Relaxed structures: RuIr2Si2

In RuIr2Si2, one Ir atom in 12 was replaced by Pd or Au. All runs used one cell of 30 atoms, in which the atoms and the lattice relaxed.

RuIr2Si2 (P-3m1), relaxed in HISS:
{"group": "P-3m1", "cell": {"a": 3.936, "c": 5.085}, "sites": [["Ir", "2d", "1/3", "2/3", 0.6716], ["Ru", "1a", 0, 0, 0], ["Si", "2d", "1/3", "2/3", 0.1954]]}

Pd substituting for Ir in RuIr2Si2 (P-3m1), 1 in 12, relaxed in r2SCAN:
{"group": "P31m", "cell": {"a": 6.876, "c": 10.27}, "sites": [["Ir", "1a", 0, 0, 0.3374], ["Ir", "2b", "1/3", "2/3", 0.3363], ["Ir", "2b", "1/3", "2/3", 0.8368], ["Ir", "3c", 0, 0.3334, 0.6651], ["Ir", "3c", 0, 0.3371, 0.1635], ["Pd", "1a", 0, 0, 0.83], ["Ru", "3c", 0, 0.6667, 0.5012], ["Ru", "3c", 0, 0.677, 0.9976], ["Si", "1a", 0, 0, 0.1061], ["Si", "1a", 0, 0, 0.5926], ["Si", "2b", "1/3", "2/3", 0.098], ["Si", "2b", "1/3", "2/3", 0.5994], ["Si", "3c", 0, 0.3341, 0.4007], ["Si", "3c", 0, 0.3418, 0.9029]]}

Pd substituting for Ir in RuIr2Si2 (P-3m1), 1 in 12, relaxed in PBEsol:
{"group": "P31m", "cell": {"a": 6.868, "c": 10.21}, "sites": [["Ir", "1a", 0, 0, 0.3371], ["Ir", "2b", "1/3", "2/3", 0.3364], ["Ir", "2b", "1/3", "2/3", 0.8367], ["Ir", "3c", 0, 0.3336, 0.665], ["Ir", "3c", 0, 0.3368, 0.1637], ["Pd", "1a", 0, 0, 0.8302], ["Ru", "3c", 0, 0.6669, 0.5011], ["Ru", "3c", 0, 0.6758, 0.9978], ["Si", "1a", 0, 0, 0.1041], ["Si", "1a", 0, 0, 0.5927], ["Si", "2b", "1/3", "2/3", 0.0972], ["Si", "2b", "1/3", "2/3", 0.5982], ["Si", "3c", 0, 0.3341, 0.4018], ["Si", "3c", 0, 0.3404, 0.9036]]}

Pd substituting for Ir in RuIr2Si2 (P-3m1), 1 in 12, relaxed in HSE06:
{"group": "P31m", "cell": {"a": 6.845, "c": 10.234}, "sites": [["Ir", "1a", 0, 0, 0.337], ["Ir", "2b", "1/3", "2/3", 0.336], ["Ir", "2b", "1/3", "2/3", 0.8366], ["Ir", "3c", 0, 0.3331, 0.6656], ["Ir", "3c", 0, 0.3376, 0.1635], ["Pd", "1a", 0, 0, 0.8298], ["Ru", "3c", 0, 0.6666, 0.5013], ["Ru", "3c", 0, 0.6774, 0.9974], ["Si", "1a", 0, 0, 0.1063], ["Si", "1a", 0, 0, 0.5913], ["Si", "2b", "1/3", "2/3", 0.0972], ["Si", "2b", "1/3", "2/3", 0.5992], ["Si", "3c", 0, 0.3338, 0.4011], ["Si", "3c", 0, 0.3431, 0.9037]]}

Au substituting for Ir in RuIr2Si2 (P-3m1), 1 in 12, relaxed in r2SCAN:
{"group": "P31m", "cell": {"a": 6.879, "c": 10.316}, "sites": [["Au", "1a", 0, 0, 0.826], ["Ir", "1a", 0, 0, 0.3382], ["Ir", "2b", "1/3", "2/3", 0.3364], ["Ir", "2b", "1/3", "2/3", 0.8365], ["Ir", "3c", 0, 0.3339, 0.665], ["Ir", "3c", 0, 0.3386, 0.1634], ["Ru", "3c", 0, 0.6665, 0.5014], ["Ru", "3c", 0, 0.682, 0.9966], ["Si", "1a", 0, 0, 0.1114], ["Si", "1a", 0, 0, 0.5863], ["Si", "2b", "1/3", "2/3", 0.0988], ["Si", "2b", "1/3", "2/3", 0.5994], ["Si", "3c", 0, 0.3348, 0.4003], ["Si", "3c", 0, 0.3507, 0.9051]]}

Au substituting for Ir in RuIr2Si2 (P-3m1), 1 in 12, relaxed in PBEsol:
{"group": "P31m", "cell": {"a": 6.87, "c": 10.262}, "sites": [["Au", "1a", 0, 0, 0.8262], ["Ir", "1a", 0, 0, 0.3379], ["Ir", "2b", "1/3", "2/3", 0.3365], ["Ir", "2b", "1/3", "2/3", 0.8364], ["Ir", "3c", 0, 0.3341, 0.6651], ["Ir", "3c", 0, 0.3383, 0.1636], ["Ru", "3c", 0, 0.6667, 0.5014], ["Ru", "3c", 0, 0.681, 0.9968], ["Si", "1a", 0, 0, 0.1094], ["Si", "1a", 0, 0, 0.5863], ["Si", "2b", "1/3", "2/3", 0.098], ["Si", "2b", "1/3", "2/3", 0.5983], ["Si", "3c", 0, 0.3348, 0.4013], ["Si", "3c", 0, 0.3493, 0.9058]]}

Au substituting for Ir in RuIr2Si2 (P-3m1), 1 in 12, relaxed in HSE06:
{"group": "P31m", "cell": {"a": 6.854, "c": 10.267}, "sites": [["Au", "1a", 0, 0, 0.8261], ["Ir", "1a", 0, 0, 0.3378], ["Ir", "2b", "1/3", "2/3", 0.3362], ["Ir", "2b", "1/3", "2/3", 0.8364], ["Ir", "3c", 0, 0.3333, 0.6654], ["Ir", "3c", 0, 0.3388, 0.1633], ["Ru", "3c", 0, 0.6664, 0.5017], ["Ru", "3c", 0, 0.6819, 0.9964], ["Si", "1a", 0, 0, 0.1108], ["Si", "1a", 0, 0, 0.5847], ["Si", "2b", "1/3", "2/3", 0.0982], ["Si", "2b", "1/3", "2/3", 0.5991], ["Si", "3c", 0, 0.3347, 0.4009], ["Si", "3c", 0, 0.3522, 0.9061]]}

Au substituting for Ir in RuIr2Si2 (P-3m1), 1 in 12, relaxed in HISS:
{"group": "P31m", "cell": {"a": 6.836, "c": 10.191}, "sites": [["Au", "1a", 0, 0, 0.8264], ["Ir", "1a", 0, 0, 0.3378], ["Ir", "2b", "1/3", "2/3", 0.3364], ["Ir", "2b", "1/3", "2/3", 0.8366], ["Ir", "3c", 0, 0.3333, 0.6652], ["Ir", "3c", 0, 0.3388, 0.1629], ["Ru", "3c", 0, 0.6664, 0.5018], ["Ru", "3c", 0, 0.6814, 0.9963], ["Si", "1a", 0, 0, 0.1102], ["Si", "1a", 0, 0, 0.5839], ["Si", "2b", "1/3", "2/3", 0.0974], ["Si", "2b", "1/3", "2/3", 0.5984], ["Si", "3c", 0, 0.3344, 0.4017], ["Si", "3c", 0, 0.353, 0.9068]]}
